Relaxed structures: TiVS2

Films of TiVS2 with (010) faces were cut to different thicknesses. Each has the bulk's composition, and bare surfaces. Indices refer to the conventional cell of the ordered crystal (Pmc21). The in-plane lattice was held at the bulk's, and all atoms relaxed.

TiVS2 (Pmc21), relaxed in PBEsol (Quantum ESPRESSO):
{"group": "Pmc2_1", "cell": {"a": 3.256, "b": 5.782, "c": 5.884}, "sites": [["S", "2a", 0, 0.3359, 0.2204], ["S", "2b", 0.5, 0.1809, 0.7848], ["Ti", "2a", 0, 0.0543, 0.5079], ["V", "2b", 0.5, 0.4466, 0.4869]]}

The (010) surface of TiVS2 (Pmc21), 5.8 Å film, relaxed in PBEsol (Quantum ESPRESSO):
8
Lattice="5.8841 0 0 0 3.2559 0 0 0 18.1493" pbc="T T F"
Ti 2.845 0 6.707
S 1.281 1.628 7.214
S 4.612 0 8.108
V 3.03 1.628 8.809
V 0.088 1.628 9.341
S 1.67 0 10.042
S 4.223 1.628 10.935
Ti 5.787 0 11.442

The (010) surface of TiVS2 (Pmc21), 11.6 Å film, relaxed in PBEsol (Quantum ESPRESSO):
16
Lattice="5.8841 0 0 0 3.2559 0 0 0 23.9347" pbc="T T F"
Ti 2.831 0 6.728
S 1.257 1.628 7.219
S 4.624 0 8.106
V 3.046 1.628 8.776
V 0.061 1.628 9.351
S 1.633 0 10.021
S 4.232 1.628 10.927
Ti 5.853 0 11.678
Ti 2.911 0 12.257
S 1.29 1.628 13.007
S 4.575 0 13.914
V 3.003 1.628 14.584
V 0.104 1.628 15.159
S 1.682 0 15.829
S 4.199 1.628 16.715
Ti 5.773 0 17.206

The (010) surface of TiVS2 (Pmc21), 17.4 Å film, relaxed in PBEsol (Quantum ESPRESSO):
24
Lattice="5.8841 0 0 0 3.2559 0 0 0 29.7202" pbc="T T F"
Ti 2.83 0 6.729
S 1.256 1.628 7.221
S 4.624 0 8.108
V 3.046 1.628 8.777
V 0.063 1.628 9.354
S 1.637 0 10.023
S 4.226 1.628 10.928
Ti 5.848 0 11.666
Ti 2.902 0 12.27
S 1.274 1.628 13.014
S 4.582 0 13.912
V 3.019 1.628 14.555
V 0.077 1.628 15.166
S 1.639 0 15.809
S 4.216 1.628 16.706
Ti 5.844 0 17.45
Ti 2.906 0 18.054
S 1.284 1.628 18.792
S 4.579 0 19.697
V 3.005 1.628 20.366
V 0.104 1.628 20.944
S 1.682 0 21.613
S 4.198 1.628 22.499
Ti 5.772 0 22.991
